Relaxed structures: KBi4O6I

In KBi4O6I, a fraction x of the K atoms was replaced by Na. Every composition used one cell of 24 atoms with 2 of these sites, and the atoms and the lattice relaxed.

NaBi4O6I (P6/mmm), relaxed in PBEsol (VASP):
{"group": "P6/mmm", "cell": {"a": 6.014, "c": 9.521}, "sites": [["Bi", "4h", "1/3", "2/3", 0.2098], ["I", "1a", 0, 0, 0], ["Na", "1b", 0, 0, 0.5], ["O", "6i", 0, 0.5, 0.3294]]}
